Relaxed structures: Rb2HgO2

Films of Rb2HgO2 with (110) faces were cut to different thicknesses. Each has the bulk's composition, and bare surfaces. The in-plane lattice was held at the bulk's, and all atoms relaxed.

Rb2HgO2 (I4/mmm), relaxed in HSE06:
{"group": "I4/mmm", "cell": {"a": 4.181, "c": 14.285}, "sites": [["Hg", "2a", 0, 0, 0], ["O", "4e", 0, 0, 0.137], ["Rb", "4e", 0, 0, 0.3322]]}

Rb2HgO2 (I4/mmm), relaxed in r2SCAN:
{"group": "I4/mmm", "cell": {"a": 4.135, "c": 14.25}, "sites": [["Hg", "2a", 0, 0, 0], ["O", "4e", 0, 0, 0.138], ["Rb", "4e", 0, 0, 0.3328]]}

Rb2HgO2 (I4/mmm), relaxed in r2SCAN+D4:
{"group": "I4/mmm", "cell": {"a": 4.112, "c": 14.234}, "sites": [["Hg", "2a", 0, 0, 0], ["O", "4e", 0, 0, 0.1381], ["Rb", "4e", 0, 0, 0.3327]]}

The (110) surface of Rb2HgO2 (I4/mmm), 5.8 Å film, relaxed in HSE06:
10
Lattice="7.7335 -0.0093 0 -2.2541 5.4667 0 0 0 15.9117" pbc="T T F"
Rb 2.257 0.931 6.474
Rb 3.222 4.527 6.474
O 4.794 1.977 6.599
Hg -1.127 2.733 6.561
O 0.686 3.481 6.599
O 1.813 0.747 9.313
O 3.667 4.71 9.313
Hg 0 0 9.351
Rb 4.349 1.793 9.438
Rb 1.13 3.664 9.438

The (110) surface of Rb2HgO2 (I4/mmm), 5.8 Å film, relaxed in PBEsol:
10
Lattice="7.6384 0 0 -2.2199 5.3837 0 0 0 15.9117" pbc="T T F"
Rb 2.22 0.915 6.482
Rb 3.199 4.469 6.482
O 4.714 1.944 6.633
Hg -1.11 2.692 6.617
O 0.705 3.44 6.633
Hg 0 0 9.295
O 1.815 0.748 9.278
O 3.604 4.635 9.278
Rb 4.309 1.777 9.43
Rb 1.11 3.607 9.43

The (110) surface of Rb2HgO2 (I4/mmm), 5.8 Å film, relaxed in r2SCAN:
10
Lattice="7.7022 0.0142 0 -2.2285 5.4046 0 0 0 15.9117" pbc="T T F"
Rb 2.241 0.924 6.47
Rb 3.233 4.495 6.47
O 4.767 1.966 6.625
Hg -1.114 2.702 6.611
O 0.707 3.453 6.625
Hg 0 0 9.3
O 1.821 0.751 9.286
O 3.653 4.668 9.286
Rb 4.347 1.793 9.442
Rb 1.126 3.626 9.442

The (110) surface of Rb2HgO2 (I4/mmm), 5.8 Å film, relaxed in r2SCAN+D4:
10
Lattice="7.6882 0.0245 0 -2.2171 5.377 0 0 0 15.9117" pbc="T T F"
Rb 2.238 0.923 6.466
Rb 3.233 4.479 6.466
O 4.759 1.962 6.629
Hg -1.109 2.689 6.619
O 0.712 3.439 6.629
Hg 0 0 9.293
O 1.82 0.751 9.282
O 3.651 4.651 9.282
Rb 4.342 1.79 9.445
Rb 1.129 3.611 9.445

The (110) surface of Rb2HgO2 (I4/mmm), 8.7 Å film, relaxed in HSE06:
15
Lattice="7.7335 -0.0093 0 -2.2541 5.4667 0 0 0 18.8234" pbc="T T F"
Rb 2.267 0.935 6.481
O 4.795 1.977 6.517
Hg -1.127 2.733 6.473
O 0.684 3.48 6.517
Rb 3.213 4.523 6.481
Hg 0 0 9.412
O 1.812 0.747 9.412
Rb 4.413 1.82 9.412
Rb 1.066 3.638 9.412
O 3.667 4.71 9.412
Rb 2.267 0.935 12.343
O 4.795 1.977 12.307
O 0.684 3.48 12.307
Rb 3.213 4.523 12.343
Hg -1.127 2.733 12.351

The (110) surface of Rb2HgO2 (I4/mmm), 8.7 Å film, relaxed in PBEsol:
15
Lattice="7.6384 0 0 -2.2199 5.3837 0 0 0 18.8234" pbc="T T F"
Rb 2.224 0.917 6.516
Hg -1.11 2.692 6.536
Rb 3.195 4.467 6.516
O 4.715 1.944 6.561
O 0.704 3.44 6.561
Hg 0 0 9.412
O 1.815 0.748 9.412
Rb 4.366 1.8 9.412
Rb 1.053 3.584 9.412
O 3.604 4.635 9.412
Rb 2.224 0.917 12.307
O 4.715 1.944 12.262
Hg -1.11 2.692 12.288
O 0.704 3.44 12.262
Rb 3.195 4.467 12.307

The (110) surface of Rb2HgO2 (I4/mmm), 8.7 Å film, relaxed in r2SCAN:
15
Lattice="7.7022 0.0142 0 -2.2285 5.4046 0 0 0 18.8234" pbc="T T F"
Rb 2.243 0.925 6.499
O 4.768 1.966 6.547
Hg -1.114 2.702 6.527
O 0.706 3.453 6.547
Rb 3.231 4.494 6.499
Hg 0 0 9.412
O 1.821 0.751 9.412
Rb 4.4 1.814 9.412
Rb 1.074 3.605 9.412
O 3.653 4.668 9.412
Rb 2.243 0.925 12.325
O 4.768 1.966 12.276
Hg -1.114 2.702 12.296
O 0.706 3.453 12.276
Rb 3.231 4.494 12.325

The (110) surface of Rb2HgO2 (I4/mmm), 8.7 Å film, relaxed in r2SCAN+D4:
15
Lattice="7.6882 0.0245 0 -2.2171 5.377 0 0 0 18.8234" pbc="T T F"
Rb 2.239 0.923 6.503
Hg -1.109 2.689 6.541
Rb 3.232 4.478 6.503
O 4.761 1.963 6.556
O 0.71 3.438 6.556
Hg 0 0 9.412
O 1.82 0.75 9.412
Rb 4.39 1.81 9.412
Rb 1.081 3.591 9.412
O 3.651 4.651 9.412
Rb 2.239 0.923 12.32
O 4.761 1.963 12.267
Hg -1.109 2.689 12.282
O 0.71 3.438 12.267
Rb 3.232 4.478 12.32

The (110) surface of Rb2HgO2 (I4/mmm), 11.6 Å film, relaxed in HSE06:
20
Lattice="7.7335 -0.0093 0 -2.2541 5.4667 0 0 0 21.7351" pbc="T T F"
Rb 2.27 0.936 6.45
Rb 3.209 4.521 6.45
O 4.795 1.977 6.516
Hg -1.127 2.733 6.475
O 0.684 3.48 6.516
Hg 0 0 9.344
O 1.811 0.747 9.348
O 3.668 4.711 9.348
Rb 4.402 1.815 9.41
Rb 1.077 3.642 9.41
Rb 2.204 0.909 12.325
Rb 3.275 4.549 12.325
O 4.795 1.977 12.387
Hg -1.127 2.733 12.391
O 0.684 3.48 12.387
O 1.811 0.747 15.219
O 3.668 4.711 15.219
Hg 0 0 15.261
Rb 4.336 1.788 15.285
Rb 1.143 3.669 15.285

The (110) surface of Rb2HgO2 (I4/mmm), 11.6 Å film, relaxed in PBEsol:
20
Lattice="7.6384 0 0 -2.2199 5.3837 0 0 0 21.7351" pbc="T T F"
Rb 2.228 0.919 6.506
Rb 3.19 4.465 6.506
O 4.715 1.944 6.588
Hg -1.11 2.692 6.565
O 0.703 3.44 6.588
Hg 0 0 9.355
O 1.814 0.748 9.36
Rb 4.36 1.798 9.437
Rb 1.059 3.586 9.437
O 3.605 4.636 9.36
Rb 2.169 0.894 12.298
Rb 3.25 4.49 12.298
O 4.715 1.944 12.375
Hg -1.11 2.692 12.38
O 0.704 3.44 12.375
O 1.813 0.748 15.148
O 3.605 4.636 15.148
Hg 0 0 15.17
Rb 4.3 1.773 15.229
Rb 1.118 3.611 15.229

The (110) surface of Rb2HgO2 (I4/mmm), 11.6 Å film, relaxed in r2SCAN:
20
Lattice="7.7022 0.0142 0 -2.2285 5.4046 0 0 0 21.7351" pbc="T T F"
Rb 2.248 0.927 6.482
Rb 3.226 4.492 6.482
O 4.769 1.966 6.569
Hg -1.114 2.702 6.55
O 0.705 3.452 6.569
Hg 0 0 9.349
O 1.82 0.75 9.353
Rb 4.395 1.812 9.431
Rb 1.078 3.606 9.431
O 3.654 4.668 9.353
Rb 2.193 0.904 12.304
Rb 3.281 4.515 12.304
O 4.768 1.966 12.382
Hg -1.114 2.702 12.386
O 0.705 3.453 12.382
Hg 0 0 15.185
O 1.819 0.75 15.166
O 3.654 4.669 15.166
Rb 4.34 1.79 15.253
Rb 1.134 3.629 15.253

The (110) surface of Rb2HgO2 (I4/mmm), 11.6 Å film, relaxed in r2SCAN+D4:
20
Lattice="7.6882 0.0245 0 -2.2171 5.377 0 0 0 21.7351" pbc="T T F"
Rb 2.244 0.925 6.493
Rb 3.227 4.476 6.493
O 4.761 1.963 6.585
Hg -1.109 2.689 6.573
O 0.71 3.438 6.585
Hg 0 0 9.358
O 1.819 0.75 9.361
Rb 4.387 1.809 9.44
Rb 1.084 3.592 9.44
O 3.652 4.652 9.361
Rb 2.192 0.904 12.295
Rb 3.279 4.498 12.295
O 4.761 1.963 12.374
Hg -1.109 2.689 12.377
O 0.71 3.438 12.374
O 1.819 0.75 15.15
O 3.652 4.652 15.15
Hg 0 0 15.163
Rb 4.336 1.788 15.242
Rb 1.135 3.614 15.242
